In3B2SbAs4 (Imm2)

This crystal was built from In3B2PAs4 (Imm2; itself made from InAs by substitution) by replacing P by Sb.

We optimised the atoms and lattice with plane-wave r2SCAN in VASP, keeping the symmetry. For comparison we relaxed it with PBEsol (VASP) and the machine-learned potential MACE-MPA-0.

Computing times, on virtual CPUs of a shared AMD EPYC server
Method | k-points | One run
r2SCAN (VASP) | 8×8×8 | 3.5 min on 12 CPUs
PBEsol (VASP) | 8×8×8 | 3.3 min on 6 CPUs
TM (VASP) | 8×8×8 | 5.1 min on 6 CPUs
HSE06 (VASP) | 8×8×8 | 3.1 h on 16 CPUs
MACE-MPA-0 | n/a | under 1 s on 1 CPU
One run is the wall time to compute the 10-atom cell from scratch, at fixed geometry with those k-points, plus any analysis of its bands, orbitals and charges, which differs between methods. HSE06 (VASP) takes its exact exchange from every second k-point along each axis.

The density of states is a broadened average over interpolated bands, and can be 20% or more from the value at the Fermi level itself.

Orthorhombic, Imm2 (No. 44), with a = 3.890 Å, b = 3.973 Å, c = 29.853 Å
B 2b (0, 1/2, 0.4512), 2b (0, 1/2, 0.2506)
Sb 2a (0, 0, 0.4094)
As 2a (0, 0, 0.9888), 2a (0, 0, 0.7875), 2a (0, 0, 0.2148), 2a (0, 0, 0.6019)
In 2b (1/2, 0, 0.3431), 2b (1/2, 0, 0.1572), 2b (0, 1/2, 0.0455)

Method | Formation energy (eV/atom) | Volume per atom (Å³) | Bulk modulus (GPa) | Density of states at E_F (states/eV per atom)
r2SCAN | 0.096 | 23.07 | n/a | 0.11
PBEsol | 0.210 | 22.70 | n/a | 0.13
MACE-MPA-0 | 0.140 | 23.62 | 60 | n/a

It has no band gap in r2SCAN. It has none in HSE06 either.

At 0 K, MACE-MPA-0 finds no imaginary vibration in a supercell of 40 atoms. In r2SCAN it is unstable against its elements.